Relaxed structures: Ru2CoIrSi8

Hydrostatic pressure was applied to Ru2CoIrSi8. The atoms and the lattice relaxed at each pressure.

Ru2CoIrSi8 (R3m), at 3 GPa, relaxed in PBEsol (VASP):
{"group": "R3m", "cell": {"a": 3.771, "c": 41.143}, "sites": [["Co", "3a", 0, 0, 0.7498], ["Ir", "3a", 0, 0, 0.003], ["Ru", "3a", 0, 0, 0.2503], ["Ru", "3a", 0, 0, 0.497], ["Si", "3a", 0, 0, 0.0643], ["Si", "3a", 0, 0, 0.1905], ["Si", "3a", 0, 0, 0.3096], ["Si", "3a", 0, 0, 0.4363], ["Si", "3a", 0, 0, 0.5567], ["Si", "3a", 0, 0, 0.6955], ["Si", "3a", 0, 0, 0.8045], ["Si", "3a", 0, 0, 0.9424]]}

Ru2CoIrSi8 (R3m), at 6 GPa, relaxed in PBEsol (VASP):
{"group": "R3m", "cell": {"a": 3.747, "c": 41.073}, "sites": [["Co", "3a", 0, 0, 0.7498], ["Ir", "3a", 0, 0, 0.003], ["Ru", "3a", 0, 0, 0.2503], ["Ru", "3a", 0, 0, 0.497], ["Si", "3a", 0, 0, 0.0643], ["Si", "3a", 0, 0, 0.1906], ["Si", "3a", 0, 0, 0.3094], ["Si", "3a", 0, 0, 0.4364], ["Si", "3a", 0, 0, 0.5567], ["Si", "3a", 0, 0, 0.6957], ["Si", "3a", 0, 0, 0.8043], ["Si", "3a", 0, 0, 0.9425]]}

Ru2CoIrSi8 (R3m), at 12 GPa, relaxed in PBEsol (VASP):
{"group": "R3m", "cell": {"a": 3.704, "c": 40.922}, "sites": [["Co", "3a", 0, 0, 0.2501], ["Ir", "3a", 0, 0, 0.997], ["Ru", "3a", 0, 0, 0.5029], ["Ru", "3a", 0, 0, 0.7498], ["Si", "3a", 0, 0, 0.0574], ["Si", "3a", 0, 0, 0.1959], ["Si", "3a", 0, 0, 0.304], ["Si", "3a", 0, 0, 0.4435], ["Si", "3a", 0, 0, 0.5635], ["Si", "3a", 0, 0, 0.6909], ["Si", "3a", 0, 0, 0.8093], ["Si", "3a", 0, 0, 0.9358]]}
